Relaxed structures: ZrTi3Zn8

One point defect at a time was put into ZrTi3Zn8: Ti vacancy (next to 3 Ti, 12 Zn and 1 Zr); Ti vacancy (next to 4 Ti and 12 Zn). The perfect cell has 36 atoms. Its lattice was held, and the atoms relaxed.

ZrTi3Zn8 (P3m1), spin-polarized, relaxed in r2SCAN:
{"group": "P3m1", "cell": {"a": 5.073, "c": 8.203}, "sites": [["Ti", "1a", 0, 0, 0.6291], ["Ti", "1c", "2/3", "1/3", 0.1373], ["Ti", "1c", "2/3", "1/3", 0.5008], ["Zn", "1b", "1/3", "2/3", 0.0665], ["Zn", "1b", "1/3", "2/3", 0.565], ["Zn", "3d", 0.1623, 0.3246, 0.3192], ["Zn", "3d", 0.5046, 0.0092, 0.8127], ["Zr", "1a", 0, 0, 0.0012]]}

ZrTi3Zn8 (P3m1), spin-polarized, relaxed in PBEsol:
{"group": "P3m1", "cell": {"a": 5.042, "c": 8.107}, "sites": [["Ti", "1a", 0, 0, 0.3704], ["Ti", "1c", "2/3", "1/3", 0.5005], ["Ti", "1c", "2/3", "1/3", 0.8609], ["Zn", "1b", "1/3", "2/3", 0.4348], ["Zn", "1b", "1/3", "2/3", 0.9333], ["Zn", "3d", 0.1618, 0.3236, 0.6808], ["Zn", "3d", 0.5052, 0.0104, 0.1873], ["Zr", "1a", 0, 0, 0.0002]]}

ZrTi3Zn8 (P3m1), spin-polarized, relaxed in r2SCAN+D3(BJ)-ATM:
{"group": "P3m1", "cell": {"a": 5.051, "c": 8.169}, "sites": [["Ti", "1a", 0, 0, 0.371], ["Ti", "1c", "2/3", "1/3", 0.4994], ["Ti", "1c", "2/3", "1/3", 0.8629], ["Zn", "1b", "1/3", "2/3", 0.435], ["Zn", "1b", "1/3", "2/3", 0.9335], ["Zn", "3d", 0.1623, 0.3246, 0.6807], ["Zn", "3d", 0.5046, 0.0092, 0.1874], ["Zr", "1a", 0, 0, 0.9986]]}

A neutral Ti vacancy (next to 3 Ti, 12 Zn and 1 Zr) in ZrTi3Zn8 (P3m1), 36-atom cell, spin-polarized, relaxed in r2SCAN:
{"group": "P31m", "cell": {"a": 8.787, "c": 8.203}, "sites": [["Ti", "2b", "1/3", "2/3", 0.3701], ["Ti", "3c", 0, 0.668, 0.8619], ["Ti", "3c", 0, 0.6687, 0.4984], ["Zn", "3c", 0, 0.1623, 0.6836], ["Zn", "3c", 0, 0.3349, 0.9349], ["Zn", "3c", 0, 0.3352, 0.4345], ["Zn", "3c", 0, 0.5055, 0.1875], ["Zn", "6d", 0.1636, 0.8282, 0.1873], ["Zn", "6d", 0.1714, 0.5031, 0.6796], ["Zr", "1a", 0, 0, 0.0069], ["Zr", "2b", "1/3", "2/3", 0.996]]}

A neutral Ti vacancy (next to 3 Ti, 12 Zn and 1 Zr) in ZrTi3Zn8 (P3m1), 36-atom cell, spin-polarized, relaxed in PBEsol:
{"group": "P31m", "cell": {"a": 8.733, "c": 8.107}, "sites": [["Ti", "2b", "1/3", "2/3", 0.3707], ["Ti", "3c", 0, 0.6688, 0.8609], ["Ti", "3c", 0, 0.6699, 0.4982], ["Zn", "3c", 0, 0.1621, 0.686], ["Zn", "3c", 0, 0.3346, 0.4344], ["Zn", "3c", 0, 0.3363, 0.9344], ["Zn", "3c", 0, 0.506, 0.1881], ["Zn", "6d", 0.1637, 0.8271, 0.1863], ["Zn", "6d", 0.1716, 0.5038, 0.6789], ["Zr", "1a", 0, 0, 0.0116], ["Zr", "2b", "1/3", "2/3", 0.9959]]}

A neutral Ti vacancy (next to 3 Ti, 12 Zn and 1 Zr) in ZrTi3Zn8 (P3m1), 36-atom cell, spin-polarized, relaxed in r2SCAN+D3(BJ)-ATM:
{"group": "P31m", "cell": {"a": 8.749, "c": 8.169}, "sites": [["Ti", "2b", "1/3", "2/3", 0.3703], ["Ti", "3c", 0, 0.668, 0.8621], ["Ti", "3c", 0, 0.6691, 0.4982], ["Zn", "3c", 0, 0.1623, 0.6833], ["Zn", "3c", 0, 0.3348, 0.4345], ["Zn", "3c", 0, 0.3349, 0.9348], ["Zn", "3c", 0, 0.5055, 0.1876], ["Zn", "6d", 0.1635, 0.8282, 0.1874], ["Zn", "6d", 0.1713, 0.5032, 0.6795], ["Zr", "1a", 0, 0, 0.0073], ["Zr", "2b", "1/3", "2/3", 0.9959]]}

A neutral Ti vacancy (next to 4 Ti and 12 Zn) in ZrTi3Zn8 (P3m1), 36-atom cell, spin-polarized, relaxed in r2SCAN:
{"group": "P31m", "cell": {"a": 8.787, "c": 8.203}, "sites": [["Ti", "1a", 0, 0, 0.8552], ["Ti", "2b", "1/3", "2/3", 0.4993], ["Ti", "2b", "1/3", "2/3", 0.8665], ["Ti", "3c", 0, 0.3304, 0.3714], ["Zn", "3c", 0, 0.4937, 0.6805], ["Zn", "3c", 0, 0.6624, 0.4353], ["Zn", "3c", 0, 0.6639, 0.9321], ["Zn", "3c", 0, 0.8376, 0.1868], ["Zn", "6d", 0.1642, 0.3349, 0.6808], ["Zn", "6d", 0.1713, 0.6671, 0.1879], ["Zr", "3c", 0, 0.331, 0.9986]]}

A neutral Ti vacancy (next to 4 Ti and 12 Zn) in ZrTi3Zn8 (P3m1), 36-atom cell, spin-polarized, relaxed in PBEsol:
{"group": "P31m", "cell": {"a": 8.733, "c": 8.107}, "sites": [["Ti", "1a", 0, 0, 0.8537], ["Ti", "2b", "1/3", "2/3", 0.5005], ["Ti", "2b", "1/3", "2/3", 0.8656], ["Ti", "3c", 0, 0.3289, 0.3723], ["Zn", "3c", 0, 0.4935, 0.6799], ["Zn", "3c", 0, 0.6628, 0.4346], ["Zn", "3c", 0, 0.6631, 0.932], ["Zn", "3c", 0, 0.838, 0.1849], ["Zn", "6d", 0.1641, 0.3354, 0.6814], ["Zn", "6d", 0.1713, 0.6661, 0.1882], ["Zr", "3c", 0, 0.33, 0.9994]]}

A neutral Ti vacancy (next to 4 Ti and 12 Zn) in ZrTi3Zn8 (P3m1), 36-atom cell, spin-polarized, relaxed in r2SCAN+D3(BJ)-ATM:
{"group": "P31m", "cell": {"a": 8.749, "c": 8.169}, "sites": [["Ti", "1a", 0, 0, 0.8548], ["Ti", "2b", "1/3", "2/3", 0.4992], ["Ti", "2b", "1/3", "2/3", 0.8665], ["Ti", "3c", 0, 0.33, 0.3717], ["Zn", "3c", 0, 0.4937, 0.6804], ["Zn", "3c", 0, 0.6627, 0.4352], ["Zn", "3c", 0, 0.6639, 0.9321], ["Zn", "3c", 0, 0.8377, 0.187], ["Zn", "6d", 0.1641, 0.3347, 0.6807], ["Zn", "6d", 0.1712, 0.667, 0.1879], ["Zr", "3c", 0, 0.3309, 0.9986]]}
